Li4TiNi3O8 (C2/m)

The starting structure is Materials Project mp-756601.

VASP relaxed the atoms and the lattice in PBE+U, with PBE PAW potentials (Li_sv, O, Ti_pv, Ni_pv), a 520 eV cutoff, Gaussian smearing of 0.05 eV, U = 6.2 eV on Ni d and 5×5×5 k-points along the computed cell's own vectors. r2SCAN was run once at that geometry, with no U, from the same starting spins. The spins are collinear and spin–orbit coupling is left out, so no moment has an orbital part. An atom's moment is the part within a sphere round it, so the atoms' moments needn't add up to the cell's. In a test, such moments on V to Ni lay typically 0.2 to 0.4 μB from measured ordered moments. In a test, a search of spin orders like the one below ended with antiparallel spins for three in four known antiferromagnets, and with parallel ones for seven in eight ferromagnets.

Computing times, on virtual CPUs of a shared Intel Xeon server
Method | k-points | Work | Runs | Total CPU time
PBE+U (VASP) | 5×5×5 | 1 cell of 16 atoms, relaxed | 16 | 4.9 h
r2SCAN (VASP) | 5×5×5 | 1 cell of 16 atoms, fixed geometry | 1 | 49 min
A total includes any relaxation, mostly from another method's geometry, and further runs for band edges, spin states, other properties or references, whose cells and meshes can differ.

A machine-learned potential finds that the relaxed structure, once disturbed, distorts and gains about 6 meV per atom or more. The relaxed crystal lies within 0.1 Å of the higher symmetry R-3m. In a test of crystals so near a higher symmetry, about one in twenty had stopped over 1 meV per atom short of its minimum. In a metal, r2SCAN tends to overstate moments. The PBE+U formation energy is against the pure elements, each relaxed by the same method but with no U on Ni. It includes the fitted corrections of Wang et al. (2021) that the Materials Project uses: −0.687 eV for each O and −2.541 eV for each Ni. In a test on known compounds, such values lay typically 0.05 eV per atom from measured enthalpies, and over 0.18 in one case of ten. It doesn't show whether the crystal is stable against other compounds.

The crystal is monoclinic, C2/m (No. 12), with a = 10.184 Å, b = 5.827 Å, c = 5.867 Å, β = 124.7°. These and the sites are of the conventional cell, and the computed one has 16 atoms.

Element | Site | Position | Spin moment in PBE+U (μB) | Spin moment in r2SCAN (μB)
Li | 4f | 1/4, 1/4, 1/2 | 0.00 | 0.00
Li | 2d | 0, 1/2, 1/2 | 0.00 | 0.00
Li | 2c | 0, 0, 1/2 | 0.00 | 0.00
O | 8j | 0.0001, 0.2408, 0.2369 | −0.02 | 0.08
O | 4i | 0.7363, 0, 0.2162 | −0.19 | −0.05
O | 4i | 0.2395, 0, 0.2301 | −0.07 | 0.02
Ti | 2a | 0, 0, 0 | 0.04 | 0.01
Ni | 4e | 1/4, 1/4, 0 | 1.56 | 1.25
Ni | 2b | 0, 1/2, 0 | 1.52 | 1.15

Property | Method and value
Net spin moment of the 16-atom cell | PBE+U gives 4.00 μB, r2SCAN gives 4.00 μB
Formation energy | PBE+U gives −2.012 eV/atom
Volume | PBE+U gives 8.95 Å³ per atom

In PBE+U the state given has parallel spins, and no gap or one of under 0.1 eV. Its spins started with sizes of 0.6 μB on Ti and 3 μB on Ni. The crystal was first relaxed from a start with parallel spins, and two other patterns of signs were then tried at that geometry. The first state is the one given. The nearest other had antiparallel spins that don't cancel, with a net moment of 1.57 μB for this cell, and lay 14 meV per atom of Ni above it. An order that wasn't tried may lie lower. The relaxation kept the symmetry of the atoms and their starting spins. Any distortions of under 0.02 Å were then averaged out.